Relaxed structures: HfZr6In

Superlattices of HfZr6In and HfTi6In were built with (0001) interfaces. Each has n planes of Zr and then n of Ti, and n was varied. Each stands free: its atoms and lattice relaxed, so the two kinds of layer share one in-plane lattice. The two pure crystals are given unstrained, in the same structure.

HfZr6In (P-6m2), relaxed in PBEsol (VASP):
{"group": "P-6m2", "cell": {"a": 6.301, "c": 5.115}, "sites": [["Hf", "1e", "2/3", "1/3", 0], ["In", "1b", 0, 0, 0.5], ["Zr", "3j", 0.1648, 0.3297, 0], ["Zr", "3k", 0.5022, 0.0044, 0.5]]}

HfZr3Ti3In (P-6m2), 1 + 1 superlattice, relaxed in PBEsol (VASP):
{"group": "P-6m2", "cell": {"a": 6.145, "c": 4.883}, "sites": [["Hf", "1c", "1/3", "2/3", 0], ["In", "1b", 0, 0, 0.5], ["Ti", "3j", 0.3313, 0.1657, 0], ["Zr", "3k", 0.5009, 0.0019, 0.5]]}

HfZr3Ti3In (P3m1), 2 + 2 superlattice, relaxed in PBEsol (VASP):
{"group": "P3m1", "cell": {"a": 6.113, "c": 9.851}, "sites": [["Hf", "1a", 0, 0, 0.01], ["Hf", "1a", 0, 0, 0.4859], ["In", "1b", "1/3", "2/3", 0.2389], ["In", "1b", "1/3", "2/3", 0.7616], ["Ti", "3d", 0.3339, 0.1669, 0.2412], ["Ti", "3d", 0.5035, 0.0071, 0.0083], ["Zr", "3d", 0.3322, 0.1661, 0.7587], ["Zr", "3d", 0.5002, 0.0004, 0.4929]]}

HfTi6In (P-6m2), relaxed in PBEsol (VASP):
{"group": "P-6m2", "cell": {"a": 5.899, "c": 4.714}, "sites": [["Hf", "1e", "2/3", "1/3", 0], ["In", "1b", 0, 0, 0.5], ["Ti", "3j", 0.1725, 0.345, 0], ["Ti", "3k", 0.0032, 0.5016, 0.5]]}
